Relaxed structures: In4TeSe2S

In In4TeSe2S, every In atom was replaced by Al or Ga. Each began in the structure of In4TeSe2S, and the atoms and the lattice relaxed within its symmetry.

In4TeSe2S (P3m1), relaxed in PBE+D3(BJ) (GPAW):
{"group": "P3m1", "cell": {"a": 4.061, "c": 16.593}, "sites": [["In", "1a", 0, 0, 0.4298], ["In", "1a", 0, 0, 0.5973], ["In", "1b", "1/3", "2/3", 0.0768], ["In", "1b", "1/3", "2/3", 0.9089], ["S", "1b", "1/3", "2/3", 0.6622], ["Se", "1c", "2/3", "1/3", 0.1536], ["Se", "1c", "2/3", "1/3", 0.8332], ["Te", "1b", "1/3", "2/3", 0.3381]]}

Ga4TeSe2S (P3m1), relaxed in PBE+D3(BJ) (GPAW) (doubtful):
{"group": "P3m1", "cell": {"a": 3.821, "c": 15.911}, "sites": [["Ga", "1a", 0, 0, 0.4361], ["Ga", "1a", 0, 0, 0.5899], ["Ga", "1b", "1/3", "2/3", 0.0702], ["Ga", "1b", "1/3", "2/3", 0.916], ["S", "1b", "1/3", "2/3", 0.6526], ["Se", "1c", "2/3", "1/3", 0.1438], ["Se", "1c", "2/3", "1/3", 0.8432], ["Te", "1b", "1/3", "2/3", 0.3483]]}
